Relaxed structures: In5PAs2Sb2

In In5PAs2Sb2, every In atom was replaced by Al or Ga. Each began in the structure of In5PAs2Sb2, and the atoms and the lattice relaxed within its symmetry.

In5PAs2Sb2 (Imm2), relaxed in SOGGA (VASP):
{"group": "Imm2", "cell": {"a": 4.382, "b": 21.878, "c": 6.191}, "sites": [["As", "4d", 0, 0.1983, 0.9996], ["In", "2b", 0, 0.5, 0.728], ["In", "4d", 0, 0.0959, 0.7724], ["In", "4d", 0, 0.2927, 0.738], ["P", "2a", 0, 0, 0.0056], ["Sb", "4d", 0, 0.3978, 0.9981]]}

In5PAs2Sb2 (Imm2), relaxed in r2SCANh (our DFT code):
{"group": "Imm2", "cell": {"a": 4.399, "b": 21.991, "c": 6.231}, "sites": [["As", "4d", 0, 0.1988, 0.9995], ["In", "2b", 0, 0.5, 0.7283], ["In", "4d", 0, 0.0964, 0.7722], ["In", "4d", 0, 0.2932, 0.7385], ["P", "2a", 0, 0, 0.0042], ["Sb", "4d", 0, 0.3981, 0.9985]]}

Al5PAs2Sb2 (Imm2), relaxed in r2SCANh (our DFT code):
{"group": "Imm2", "cell": {"a": 4.114, "b": 20.561, "c": 5.83}, "sites": [["Al", "2b", 0, 0.5, 0.2764], ["Al", "4d", 0, 0.0967, 0.2242], ["Al", "4d", 0, 0.2929, 0.2625], ["As", "4d", 0, 0.1992, 0.0002], ["P", "2a", 0, 0, 0.9971], ["Sb", "4d", 0, 0.3982, 0.0014]]}

Al5PAs2Sb2 (Imm2), relaxed in HSE06 (our DFT code):
{"group": "Imm2", "cell": {"a": 4.121, "b": 20.588, "c": 5.838}, "sites": [["Al", "2b", 0, 0.5, 0.2766], ["Al", "4d", 0, 0.0965, 0.2244], ["Al", "4d", 0, 0.2929, 0.2623], ["As", "4d", 0, 0.199, 0.0002], ["P", "2a", 0, 0, 0.997], ["Sb", "4d", 0, 0.3983, 0.0013]]}

Ga5PAs2Sb2 (Imm2), relaxed in SOGGA (VASP):
{"group": "Imm2", "cell": {"a": 4.085, "b": 20.369, "c": 5.77}, "sites": [["As", "4d", 0, 0.1983, 0.0007], ["Ga", "2b", 0, 0.5, 0.2756], ["Ga", "4d", 0, 0.0957, 0.2254], ["Ga", "4d", 0, 0.2925, 0.2624], ["P", "2a", 0, 0, 0.9959], ["Sb", "4d", 0, 0.398, 0.0007]]}

Ga5PAs2Sb2 (Imm2), relaxed in r2SCANh (our DFT code):
{"group": "Imm2", "cell": {"a": 4.096, "b": 20.458, "c": 5.804}, "sites": [["As", "4d", 0, 0.1988, 0.9991], ["Ga", "2b", 0, 0.5, 0.7253], ["Ga", "4d", 0, 0.0962, 0.7742], ["Ga", "4d", 0, 0.2931, 0.7383], ["P", "2a", 0, 0, 0.0028], ["Sb", "4d", 0, 0.3983, 0.9995]]}

Ga5PAs2Sb2 (Imm2), relaxed in HSE06 (our DFT code):
{"group": "Imm2", "cell": {"a": 4.113, "b": 20.542, "c": 5.827}, "sites": [["As", "4d", 0, 0.1987, 0.0009], ["Ga", "2b", 0, 0.5, 0.2747], ["Ga", "4d", 0, 0.0961, 0.2261], ["Ga", "4d", 0, 0.2931, 0.2616], ["P", "2a", 0, 0, 0.9971], ["Sb", "4d", 0, 0.3984, 0.0006]]}

Ga5PAs2Sb2 (Imm2), held on the lattice of In5PAs2Sb2, relaxed in r2SCANh (our DFT code):
{"group": "Imm2", "cell": {"a": 4.399, "b": 21.99, "c": 6.231}, "sites": [["As", "4d", 0, 0.1993, 0.0016], ["Ga", "2b", 0, 0.5, 0.2732], ["Ga", "4d", 0, 0.0964, 0.2283], ["Ga", "4d", 0, 0.294, 0.2593], ["P", "2a", 0, 0, 0.0006], ["Sb", "4d", 0, 0.3991, 0.9989]]}

Ga5PAs2Sb2 (Imm2), held on the lattice of In5PAs2Sb2, relaxed in HSE06 (our DFT code):
{"group": "Imm2", "cell": {"a": 4.41, "b": 22.036, "c": 6.244}, "sites": [["As", "4d", 0, 0.1992, 0.9985], ["Ga", "2b", 0, 0.5, 0.7267], ["Ga", "4d", 0, 0.0963, 0.7716], ["Ga", "4d", 0, 0.294, 0.7408], ["P", "2a", 0, 0, 0.9995], ["Sb", "4d", 0, 0.3991, 0.0011]]}
